Relaxed structures: ZnHgI4

A uniaxial stress strained ZnHgI4 along [100]. Positive strain is tensile. The atoms and the rest of the lattice relaxed, so that the only stress is the imposed one.

ZnHgI4 (P-4m2), -0.8% uniaxial strain along [100], relaxed in PBE+D3(BJ):
{"group": "Pmm2", "cell": {"a": 4.219, "b": 4.25, "c": 12.586}, "sites": [["Hg", "1d", 0.5, 0.5, 0.0008], ["I", "1b", 0, 0.5, 0.374], ["I", "1b", 0, 0.5, 0.852], ["I", "1c", 0.5, 0, 0.1483], ["I", "1c", 0.5, 0, 0.6257], ["Zn", "1a", 0, 0, 0.4993]]}

ZnHgI4 (P-4m2), -1.6% uniaxial strain along [100], relaxed in PBE+D3(BJ):
{"group": "Pmm2", "cell": {"a": 4.185, "b": 4.247, "c": 12.65}, "sites": [["Hg", "1d", 0.5, 0.5, 0.0016], ["I", "1b", 0, 0.5, 0.3738], ["I", "1b", 0, 0.5, 0.8521], ["I", "1c", 0.5, 0, 0.1483], ["I", "1c", 0.5, 0, 0.6255], ["Zn", "1a", 0, 0, 0.4986]]}

ZnHgI4 (P-4m2), -2.4% uniaxial strain along [100], relaxed in PBE+D3(BJ):
{"group": "Pmm2", "cell": {"a": 4.151, "b": 4.244, "c": 12.712}, "sites": [["Hg", "1d", 0.5, 0.5, 0.0023], ["I", "1b", 0, 0.5, 0.3737], ["I", "1b", 0, 0.5, 0.8523], ["I", "1c", 0.5, 0, 0.1484], ["I", "1c", 0.5, 0, 0.6254], ["Zn", "1a", 0, 0, 0.498]]}

ZnHgI4 (P-4m2), -2.4% uniaxial strain along [100], other dimensions held, relaxed in PBE+D3(BJ):
{"group": "Pmm2", "cell": {"a": 4.151, "b": 4.253, "c": 12.52}, "sites": [["Hg", "1d", 0.5, 0.5, 0.0026], ["I", "1b", 0, 0.5, 0.3723], ["I", "1b", 0, 0.5, 0.8506], ["I", "1c", 0.5, 0, 0.15], ["I", "1c", 0.5, 0, 0.6267], ["Zn", "1a", 0, 0, 0.4977]]}
